Relaxed structures: HfTi2N3

One point defect at a time was put into HfTi2N3: N vacancy (next to 1 Hf and 5 Ti); Hf-on-Ti antisite; Hf vacancy. The perfect cell has 30 atoms. Its lattice was held, and the atoms relaxed.

A neutral N vacancy (next to 1 Hf and 5 Ti) in HfTi2N3 (I4/mmm), 30-atom cell, relaxed in PBE (VASP):
{"group": "I4", "cell": {"a": 6.909, "c": 13.116}, "sites": [["Hf", "2a", 0, 0, 0.5937], ["Hf", "8c", 0.1014, 0.6989, 0.0997], ["N", "2a", 0, 0, 0.099], ["N", "2a", 0, 0, 0.4316], ["N", "8c", 0.1004, 0.7006, 0.6007], ["N", "8c", 0.1018, 0.6999, 0.9313], ["N", "8c", 0.103, 0.6995, 0.2681], ["Ti", "2a", 0, 0, 0.2743], ["Ti", "2a", 0, 0, 0.9317], ["Ti", "8c", 0.1037, 0.6942, 0.4268], ["Ti", "8c", 0.1057, 0.6868, 0.7739]]}

A neutral Hf-on-Ti antisite in HfTi2N3 (I4/mmm), 30-atom cell, relaxed in PBE (VASP):
{"group": "I4", "cell": {"a": 6.909, "c": 13.116}, "sites": [["Hf", "2a", 0, 0, 0.1993], ["Hf", "2a", 0, 0, 0.8726], ["Hf", "8c", 0.1008, 0.6981, 0.6982], ["N", "2a", 0, 0, 0.0347], ["N", "2a", 0, 0, 0.3679], ["N", "2a", 0, 0, 0.6988], ["N", "8c", 0.1002, 0.7003, 0.2003], ["N", "8c", 0.1005, 0.6964, 0.8671], ["N", "8c", 0.1007, 0.7003, 0.5322], ["Ti", "2a", 0, 0, 0.527], ["Ti", "8c", 0.0947, 0.7033, 0.3751], ["Ti", "8c", 0.1026, 0.6957, 0.0271]]}

A neutral Hf vacancy in HfTi2N3 (I4/mmm), 30-atom cell, relaxed in PBE (VASP):
{"group": "I4/m", "cell": {"a": 6.909, "c": 13.116}, "sites": [["Hf", "8h", 0.119, 0.6945, 0.5], ["N", "2b", 0, 0, 0.5], ["N", "4e", 0, 0, 0.173], ["N", "8h", 0.1019, 0.6866, 0], ["N", "16i", 0.1015, 0.7015, 0.3312], ["Ti", "4e", 0, 0, 0.3337], ["Ti", "16i", 0.0921, 0.7127, 0.172]]}
